Relaxed structures: TiNbAlC

Biaxial strain was applied to TiNbAlC in the (0001) plane. Positive strain is tensile. The atoms and the rest of the lattice relaxed, so that the only stress is the imposed one.

TiNbAlC (P-3m1), -1.5% biaxial strain in the (0001) plane, relaxed in PBE (VASP):
{"group": "P-3m1", "cell": {"a": 3.045, "c": 13.987}, "sites": [["Al", "2d", "1/3", "2/3", 0.2458], ["C", "1a", 0, 0, 0], ["C", "1b", 0, 0, 0.5], ["Nb", "2d", "1/3", "2/3", 0.5904], ["Ti", "2d", "1/3", "2/3", 0.9176]]}

TiNbAlC (P-3m1), -0.75% biaxial strain in the (0001) plane, relaxed in PBE (VASP):
{"group": "P-3m1", "cell": {"a": 3.069, "c": 13.928}, "sites": [["Al", "2d", "1/3", "2/3", 0.2459], ["C", "1a", 0, 0, 0], ["C", "1b", 0, 0, 0.5], ["Nb", "2d", "1/3", "2/3", 0.5901], ["Ti", "2d", "1/3", "2/3", 0.9177]]}

TiNbAlC (P-3m1), +0.75% biaxial strain in the (0001) plane, relaxed in PBE (VASP):
{"group": "P-3m1", "cell": {"a": 3.115, "c": 13.807}, "sites": [["Al", "2d", "1/3", "2/3", 0.246], ["C", "1a", 0, 0, 0], ["C", "1b", 0, 0, 0.5], ["Nb", "2d", "1/3", "2/3", 0.5895], ["Ti", "2d", "1/3", "2/3", 0.9178]]}

TiNbAlC (P-3m1), +1.5% biaxial strain in the (0001) plane, relaxed in PBE (VASP):
{"group": "P-3m1", "cell": {"a": 3.138, "c": 13.747}, "sites": [["Al", "2d", "1/3", "2/3", 0.2461], ["C", "1a", 0, 0, 0], ["C", "1b", 0, 0, 0.5], ["Nb", "2d", "1/3", "2/3", 0.5892], ["Ti", "2d", "1/3", "2/3", 0.9178]]}

TiNbAlC (P-3m1), +1.5% biaxial strain in the (0001) plane, other dimensions held, relaxed in PBE (VASP):
{"group": "P-3m1", "cell": {"a": 3.138, "c": 13.869}, "sites": [["Al", "2d", "1/3", "2/3", 0.2464], ["C", "1a", 0, 0, 0], ["C", "1b", 0, 0, 0.5], ["Nb", "2d", "1/3", "2/3", 0.5888], ["Ti", "2d", "1/3", "2/3", 0.9182]]}
